Relaxed structures: TaNbCN

A uniaxial stress strained TaNbCN along [0001]. Positive strain is tensile. The atoms and the rest of the lattice relaxed, so that the only stress is the imposed one.

TaNbCN (R-3m), +1.2% uniaxial strain along [0001], relaxed in r2SCAN (VASP):
{"group": "R-3m", "cell": {"a": 3.139, "c": 31.27}, "sites": [["C", "6c", 0, 0, 0.2492], ["N", "3a", 0, 0, 0], ["N", "3b", 0, 0, 0.5], ["Nb", "6c", 0, 0, 0.3783], ["Ta", "6c", 0, 0, 0.1212]]}

TaNbCN (R-3m), +1.2% uniaxial strain along [0001], relaxed in PBEsol (VASP):
{"group": "R-3m", "cell": {"a": 3.118, "c": 31.049}, "sites": [["C", "6c", 0, 0, 0.2495], ["N", "3a", 0, 0, 0], ["N", "3b", 0, 0, 0.5], ["Nb", "6c", 0, 0, 0.3779], ["Ta", "6c", 0, 0, 0.1216]]}

TaNbCN (R-3m), +2.4% uniaxial strain along [0001], relaxed in r2SCAN (VASP):
{"group": "R-3m", "cell": {"a": 3.129, "c": 31.64}, "sites": [["C", "6c", 0, 0, 0.2492], ["N", "3a", 0, 0, 0], ["N", "3b", 0, 0, 0.5], ["Nb", "6c", 0, 0, 0.3783], ["Ta", "6c", 0, 0, 0.1211]]}

TaNbCN (R-3m), +2.4% uniaxial strain along [0001], relaxed in PBEsol (VASP):
{"group": "R-3m", "cell": {"a": 3.108, "c": 31.417}, "sites": [["C", "6c", 0, 0, 0.2495], ["N", "3a", 0, 0, 0], ["N", "3b", 0, 0, 0.5], ["Nb", "6c", 0, 0, 0.378], ["Ta", "6c", 0, 0, 0.1215]]}

TaNbCN (R-3m), +3.6% uniaxial strain along [0001], relaxed in r2SCAN (VASP):
{"group": "R-3m", "cell": {"a": 3.12, "c": 32.011}, "sites": [["C", "6c", 0, 0, 0.2492], ["N", "3a", 0, 0, 0], ["N", "3b", 0, 0, 0.5], ["Nb", "6c", 0, 0, 0.3784], ["Ta", "6c", 0, 0, 0.1211]]}

TaNbCN (R-3m), +3.6% uniaxial strain along [0001], relaxed in PBEsol (VASP):
{"group": "R-3m", "cell": {"a": 3.098, "c": 31.785}, "sites": [["C", "6c", 0, 0, 0.2495], ["N", "3a", 0, 0, 0], ["N", "3b", 0, 0, 0.5], ["Nb", "6c", 0, 0, 0.378], ["Ta", "6c", 0, 0, 0.1215]]}

TaNbCN (R-3m), +3.6% uniaxial strain along [0001], other dimensions held, relaxed in r2SCAN (VASP):
{"group": "R-3m", "cell": {"a": 3.149, "c": 32.011}, "sites": [["C", "6c", 0, 0, 0.2491], ["N", "3a", 0, 0, 0], ["N", "3b", 0, 0, 0.5], ["Nb", "6c", 0, 0, 0.3785], ["Ta", "6c", 0, 0, 0.1209]]}

TaNbCN (R-3m), +3.6% uniaxial strain along [0001], other dimensions held, relaxed in PBEsol (VASP):
{"group": "R-3m", "cell": {"a": 3.128, "c": 31.785}, "sites": [["C", "6c", 0, 0, 0.2494], ["N", "3a", 0, 0, 0], ["N", "3b", 0, 0, 0.5], ["Nb", "6c", 0, 0, 0.3782], ["Ta", "6c", 0, 0, 0.1213]]}
